MgSn2ZnO4 (Pm)

MgSn2ZnO4 was built from MgCd2ZnO4 (Pm; itself made from ZnO by substitution) by replacing Cd by Sn.

We optimised the atoms and lattice with plane-wave PBEsol in VASP, keeping the symmetry. For comparison we relaxed it with the machine-learned potential MACE-MPA-0.

Computing times, on virtual CPUs of a shared server
Method | k-points | One run
PBEsol (VASP) | 7×11×6 | 2.9 min on 2 CPUs
MACE-MPA-0 | n/a | under 1 s on 1 CPU
One run is the wall time to compute the 8-atom cell from scratch, at fixed geometry with those k-points, plus any analysis of its bands, orbitals and charges, which differs between methods.

An atom moved by 1.0 Å as the cell relaxed, so its bonds may not be those that it was built with. In PBEsol, the conduction edge lies off the points of symmetry and was only roughly located, which at times puts the electron mass 10% or more off.

{"space_group": "Pm (No. 6)", "abc_angstrom": [5.226, 3.305, 6.691], "angles": [90, 90.51, 90], "sites": [["O", "1a", 0.7811, 0, 0.1674], ["O", "1b", 0.2936, 0.5, 0.3167], ["O", "1b", 0.9562, 0.5, 0.8305], ["O", "1a", 0.4453, 0, 0.6655], ["Mg", "1a", 0.4905, 0, 0.3523], ["Zn", "1b", 0.9898, 0.5, 0.1574], ["Sn", "1b", 0.5338, 0.5, 0.8945], ["Sn", "1a", 0.0309, 0, 0.6158]]}

Mg has 4 O at 1.96 to 2.11 Å; Zn has 4 O at 1.90 to 2.19 Å; Sn has 3 O at 2.19 to 2.30 Å.

Property | PBEsol | MACE-MPA-0
Band gap (eV) | 1.42 | n/a
Formation energy (eV/atom) | −1.512 | −1.587
Volume per atom (Å³) | 14.45 | 15.61
Bulk modulus (GPa) | n/a | 44
Harmonic-mean electron mass (m_e) | 0.434 | n/a
Harmonic-mean hole mass (m_e) | 0.64 | n/a

In PBEsol the gap is indirect; the valence edge is mainly O p and Sn s.

At 0 K, MACE-MPA-0 finds no imaginary vibration in a supercell of 32 atoms.